Crystal record: CdHgSnSiP4 (Ama2)

This crystal was derived from Hg2SnSiP4 (I-4) by rearranging the Sn and Hg atoms into a pattern of space group Ama2, then replacing 50% of the Hg by Cd in an ordered pattern.

We optimised the atoms and lattice with plane-wave r2SCAN in VASP, keeping the symmetry. For comparison we relaxed it with PBEsol (VASP), the machine-learned potential PET-MAD-S 1.6 and SG4 (VASP).

Computing times, on virtual CPUs of a shared Intel Xeon server
Method | k-points | One run
r2SCAN (VASP) | 4×4×3 | 5 min on 2 CPUs
PBEsol (VASP) | 4×4×3 | 5.3 min on 1 CPU
SG4 (VASP) | 4×4×3 | 3.2 min on 2 CPUs
mBJ (VASP) | 4×4×3 | 6.9 min on 1 CPU
PBE0 (VASP) | 2×2×2 | 2.6 min on 12 CPUs
HSE06 (VASP) | 2×2×2 | 9.2 min on 12 CPUs
PET-MAD-S 1.6 | n/a | under 1 s on 1 CPU
One run is the wall time to compute the 16-atom cell from scratch, at fixed geometry with those k-points, plus any analysis of its bands, orbitals and charges, which differs between methods.

The formation energy's elemental references include orthorhombic P. SG4 is a GGA for solids, built on the semiclassical atom's expansion to fourth order.

Property | Method and value
Formation energy (eV/atom) | r2SCAN gives −0.091, PBEsol gives −0.047, PET-MAD-S 1.6 gives −0.112
Volume per atom (Å³) | r2SCAN gives 23.38, PBEsol gives 23.05, PET-MAD-S 1.6 gives 23.35, SG4 gives 22.86
Bulk modulus (GPa) | PET-MAD-S 1.6 gives 67

It has no band gap in r2SCAN.

At 0 K, PET-MAD-S 1.6 finds no imaginary vibration in a supercell of 64 atoms.

The crystal is orthorhombic (Ama2). Its primitive cell in extended XYZ format, in Å:
16
Lattice="-2.8961 2.8961 5.5553 2.8961 -2.8961 5.5553 5.8134 5.8134 0" pbc="T T T"
Si 2.823 0.084 8.336
Si 2.991 5.73 8.336
P 1.635 -1.349 7.043
P 1.558 4.542 7.043
P 1.582 1.325 9.623
P 4.499 4.221 4.08
P 4.256 1.272 7.043
P 4.178 7.162 7.043
P 1.314 1.593 4.08
P 4.232 4.488 9.623
Sn 0 0 5.67
Sn 2.907 2.907 5.67
Hg 2.907 2.907 10.992
Hg 0 0 10.992
Cd 0.048 2.858 8.322
Cd 5.765 2.955 8.322

Cd has 4 P at 2.53 to 2.65 Å; Si has 4 P at 2.18 to 2.35 Å; Sn has 4 P at 2.53 to 2.61 Å.